Relaxed structures: Ni2Si

Films of Ni2Si with (110) faces were cut to different thicknesses. Each has the bulk's composition, and bare surfaces. The in-plane lattice was held at the bulk's, and all atoms relaxed.

Ni2Si (Fm-3m), relaxed in PBE:
{"group": "Fm-3m", "cell": {"a": 5.319}, "sites": [["Ni", "8c", 0.25, 0.25, 0.25], ["Si", "4a", 0, 0, 0]]}

The (110) surface of Ni2Si (Fm-3m), 5.6 Å film, relaxed in PBE:
9
Lattice="3.7609 0 0 0 5.3187 0 0 0 16.7618" pbc="T T F"
Si 1.88 2.659 6.478
Ni 0 1.402 6.622
Ni 0 3.917 6.622
Si 0 0 8.381
Ni 1.88 1.315 8.381
Ni 1.88 4.004 8.381
Ni 0 1.402 10.14
Ni 0 3.917 10.14
Si 1.88 2.659 10.284

The (110) surface of Ni2Si (Fm-3m), 9.4 Å film, relaxed in PBE:
15
Lattice="3.7609 0 0 0 5.3187 0 0 0 20.5237" pbc="T T F"
Si 1.88 2.659 6.442
Ni 0 1.396 6.613
Ni 0 3.923 6.613
Si 0 0 8.384
Ni 1.88 1.328 8.381
Ni 1.88 3.99 8.381
Ni 0 1.329 10.262
Si 1.88 2.659 10.262
Ni 0 3.99 10.262
Si 0 0 12.14
Ni 1.88 1.328 12.143
Ni 1.88 3.99 12.143
Ni 0 1.396 13.911
Ni 0 3.923 13.911
Si 1.88 2.659 14.082

The (110) surface of Ni2Si (Fm-3m), 13.2 Å film, relaxed in PBE:
21
Lattice="3.7609 0 0 0 5.3187 0 0 0 24.2855" pbc="T T F"
Si 1.88 2.659 6.457
Ni 0 1.402 6.636
Ni 0 3.917 6.636
Si 0 0 8.402
Ni 1.88 1.324 8.398
Ni 1.88 3.995 8.398
Ni 0 1.332 10.273
Si 1.88 2.659 10.263
Ni 0 3.987 10.273
Si 0 0 12.143
Ni 1.88 1.329 12.143
Ni 1.88 3.99 12.143
Ni 0 1.332 14.013
Si 1.88 2.659 14.023
Ni 0 3.987 14.013
Si 0 0 15.884
Ni 1.88 1.324 15.887
Ni 1.88 3.995 15.887
Ni 0 1.402 17.649
Ni 0 3.917 17.649
Si 1.88 2.659 17.829

The (110) surface of Ni2Si (Fm-3m), 16.9 Å film, relaxed in PBE:
27
Lattice="3.7609 0 0 0 5.3187 0 0 0 28.0474" pbc="T T F"
Si 1.88 2.659 6.478
Ni 0 1.401 6.649
Ni 0 3.918 6.649
Si 0 0 8.415
Ni 1.88 1.323 8.41
Ni 1.88 3.996 8.41
Ni 0 1.332 10.285
Si 1.88 2.659 10.272
Ni 0 3.987 10.285
Si 0 0 12.156
Ni 1.88 1.329 12.156
Ni 1.88 3.99 12.156
Ni 0 1.335 14.024
Si 1.88 2.659 14.024
Ni 0 3.984 14.024
Si 0 0 15.892
Ni 1.88 1.329 15.892
Ni 1.88 3.99 15.892
Ni 0 1.332 17.763
Si 1.88 2.659 17.776
Ni 0 3.987 17.763
Si 0 0 19.632
Ni 1.88 1.323 19.637
Ni 1.88 3.996 19.637
Ni 0 1.401 21.399
Ni 0 3.918 21.399
Si 1.88 2.659 21.57
